Computed properties of Cd3ZnSe3Te (Pm)

The starting structure is that of CdSe (P6_3mc), with 1/4 of the Se replaced by Te and 1/4 of the Cd replaced by Zn in one ordered arrangement.

Method
HSE06: hybrid DFT (our DFT code), gave the structure
r2SCAN: meta-GGA DFT (our DFT code), relaxed for itself
r2SCAN+SOC: meta-GGA DFT (our DFT code), at the HSE06 geometry
PET-MAD-S 1.6: machine-learned potential, relaxed for itself

Computing times, on virtual CPUs of a shared AMD EPYC server
Method | k-points | One run
HSE06 (our DFT code) | 3×4×3 | 98 s on 2 CPUs
r2SCAN (our DFT code) | 4×6×4 | 2 min on 1 CPU
r2SCAN+SOC (our DFT code) | 4×6×4 | 3.1 min on 6 CPUs
LC-ωPBE (VASP) | 2×3×2 | not given
PET-MAD-S 1.6 | n/a | under 1 s on 1 CPU
One run is the wall time to compute the 8-atom cell from scratch, at fixed geometry with those k-points, plus any analysis of its bands, orbitals and charges, which differs between methods. Semilocal runs correct the energies, forces and stresses of HSE06 (our DFT code) for a coarse k-mesh, and a single run's time leaves them out.

The HSE06 k-mesh is coarse, which can put its gap about 0.05 eV off.

Structure
The crystal is monoclinic (Pm). Its primitive cell in extended XYZ format, in Å:
8
Lattice="-0.0343 7.0916 0 0 0 4.3482 7.5148 -0.0003 0" pbc="T T T"
Zn 4.91 0.045 0
Se 2.57 6.258 0
Se 1.269 2.712 2.174
Se 4.971 2.522 0
Cd 2.529 3.586 0
Cd 1.339 0.05 2.174
Cd 6.22 3.42 2.174
Te 6.131 6.251 2.174

Zn has 2 Se at 2.47 to 2.48 and 2 Te at 2.66 Å.

Stability
At 0 K, HSE06 finds no imaginary vibration at the zone centre.

Properties
Property | Method and value
Band gap (eV) | HSE06 gives 1.55, r2SCAN gives 1.14, r2SCAN+SOC gives 0.98
Formation energy (eV/atom) | HSE06 gives −0.737, r2SCAN gives −0.720, PET-MAD-S 1.6 gives −0.730
Volume per atom (Å³) | HSE06 gives 28.97, r2SCAN gives 28.75, PET-MAD-S 1.6 gives 28.74
Bulk modulus (GPa) | PET-MAD-S 1.6 gives 47
Harmonic-mean electron mass (m_e) | r2SCAN gives 0.103
Harmonic-mean hole mass (m_e) | r2SCAN gives 0.27

In HSE06 the gap is direct. LC-ωPBE typically makes a semiconductor's gap 4.5 eV too wide. The hybrid LC-ωPBE in the program VASP disagrees on the band gap, giving 6.20 eV. LDA in the program GPAW disagrees on the band gap, giving 0.36 eV.